Relaxed structures: BiSb

Films of BiSb with (001) faces were cut to different thicknesses. Each has the bulk's composition, and bare surfaces. Indices refer to the conventional cell of the ordered crystal (P2/m). The in-plane lattice was held at the bulk's, and all atoms relaxed.

BiSb (P2/m), relaxed in PBEsol (VASP):
{"group": "P2/m", "cell": {"a": 4.574, "b": 13.298, "c": 6.417, "beta": 93.54}, "sites": [["Bi", "2m", 0.0269, 0, 0.2388], ["Bi", "4o", 0.4687, 0.1738, 0.262], ["Sb", "2n", 0.4679, 0.5, 0.2707], ["Sb", "4o", 0.0274, 0.3406, 0.229]]}

The (001) surface of BiSb (P2/m), 6.4 Å film, relaxed in PBEsol (VASP):
12
Lattice="13.2996 0 0 0 4.5744 0 0 0 16.4707" pbc="T T F"
Bi 2.217 0.065 6.759
Sb 6.735 0.05 6.835
Sb 10.998 0.05 6.835
Bi 4.519 2.625 6.755
Sb 8.866 2.642 6.828
Bi 13.213 2.625 6.755
Sb 6.735 0.341 9.636
Sb 10.998 0.341 9.636
Sb 8.866 2.324 9.642
Bi 2.217 0.326 9.711
Bi 4.519 2.341 9.716
Bi 13.213 2.341 9.716

The (001) surface of BiSb (P2/m), 12.8 Å film, relaxed in PBEsol (VASP):
24
Lattice="13.2996 0 0 0 4.5744 0 0 0 22.8751" pbc="T T F"
Bi 2.217 0.256 6.719
Bi 4.531 2.861 6.698
Bi 13.201 2.861 6.698
Sb 6.741 0.241 6.917
Sb 10.992 0.241 6.917
Sb 8.866 2.876 6.887
Bi 2.217 0.541 9.78
Sb 6.735 0.558 9.828
Sb 10.998 0.558 9.828
Sb 8.866 2.546 9.828
Bi 4.515 2.554 9.781
Bi 13.218 2.554 9.781
Sb 6.735 0.225 13.047
Sb 10.998 0.225 13.047
Sb 8.866 2.811 13.047
Bi 2.217 0.242 13.095
Bi 4.515 2.803 13.094
Bi 13.218 2.803 13.094
Sb 6.741 0.541 15.958
Sb 10.992 0.541 15.958
Sb 8.866 2.481 15.988
Bi 2.217 0.527 16.157
Bi 4.531 2.497 16.177
Bi 13.201 2.497 16.177

The (001) surface of BiSb (P2/m), 19.2 Å film, relaxed in PBEsol (VASP):
36
Lattice="13.2996 0 0 0 4.5744 0 0 0 29.2795" pbc="T T F"
Bi 2.217 0.458 6.725
Bi 4.532 3.068 6.727
Bi 13.201 3.068 6.727
Sb 6.752 0.444 7.017
Sb 10.981 0.444 7.017
Sb 8.866 3.075 6.977
Bi 2.217 0.726 9.799
Bi 4.513 2.746 9.8
Bi 13.219 2.746 9.8
Sb 6.74 0.75 9.926
Sb 10.992 0.75 9.926
Sb 8.866 2.753 9.931
Sb 6.748 0.429 13.131
Sb 10.985 0.429 13.131
Bi 2.217 0.452 13.053
Bi 4.513 3.034 13.063
Sb 8.866 3.034 13.098
Bi 13.219 3.034 13.063
Sb 6.748 0.746 16.149
Sb 10.985 0.746 16.149
Bi 2.217 0.722 16.226
Bi 4.513 2.715 16.216
Sb 8.866 2.715 16.181
Bi 13.219 2.715 16.216
Sb 8.866 2.995 19.348
Sb 6.74 0.424 19.353
Sb 10.992 0.424 19.353
Bi 2.217 0.449 19.48
Bi 4.513 3.003 19.479
Bi 13.219 3.003 19.479
Sb 6.752 0.73 22.262
Sb 10.981 0.73 22.262
Sb 8.866 2.674 22.302
Bi 2.217 0.716 22.555
Bi 4.532 2.681 22.552
Bi 13.201 2.681 22.552
